Sr2LuPO6 (Fm-3m)

Sr2LuPO6 was modelled from Sr2LuBiO6 (C2/m) by replacing Bi by P.

Method
r2SCAN: meta-GGA DFT (our DFT code), gave the structure
HSE06: hybrid DFT (VASP), at the r2SCAN geometry
PBEsol: plane-wave DFT (our DFT code), relaxed for itself

Computing times, on virtual CPUs of a shared AMD EPYC server
Method | k-points | One run
r2SCAN (our DFT code) | 6×6×6 | 60 s on 1 CPU
PBEsol (our DFT code) | 6×6×6 | 12 s on 1 CPU
r2SCAN+D3(BJ)-ATM (our DFT code) | 6×6×6 | 90 s on 1 CPU
MS0 (VASP) | 6×6×6 | not given
r2SCAN0 (VASP) | 3×3×3 | not given
HSE06 (VASP) | 3×3×3 | not given
HSE06+BSE (VASP) | 5×5×5 | not given
One run is the wall time to compute the 10-atom cell from scratch, at fixed geometry with those k-points, plus any analysis of its bands, orbitals and charges, which differs between methods. The time of a method with +BSE in its name includes its semilocal bands and screening, but not the run whose gap it borrows.

The formation energy's elemental references include orthorhombic P.

Structure
The crystal is cubic (Fm-3m). Its primitive cell in JSON:
{"lattice_angstrom": [[4.7597, -2.748, 0.0115], [4.7597, 2.748, 0.0115], [-3.184, 0.0, 4.4798]], "species": ["O", "O", "O", "O", "O", "O", "Sr", "Sr", "Lu", "P"], "fractional": [[0.2779, 0.2779, 0.2779], [0.7221, 0.7221, 0.7221], [0.7221, 0.2779, 0.2779], [0.2779, 0.7221, 0.7221], [0.7221, 0.2779, 0.7221], [0.2779, 0.7221, 0.2779], [0.25, 0.25, 0.75], [0.75, 0.75, 0.25], [0.0, 0.0, 0.0], [0.5, 0.5, 0.5]]}

Properties
Band gap (eV): r2SCAN gives 5.61, HSE06 gives 6.71, PBEsol gives 4.93
Formation energy (eV/atom): r2SCAN gives −3.091, PBEsol gives −2.947
Volume per atom (Å³): r2SCAN gives 11.74, PBEsol gives 11.63
Mean static permittivity: r2SCAN gives 19.0, PBEsol gives 20.8
Bulk modulus (GPa): PBEsol gives 178

In r2SCAN the gap is direct; the valence edge is mainly O p; the conduction edge is mainly Lu d and Sr d.

Stability
At 0 K, r2SCAN finds no imaginary vibration at the zone centre.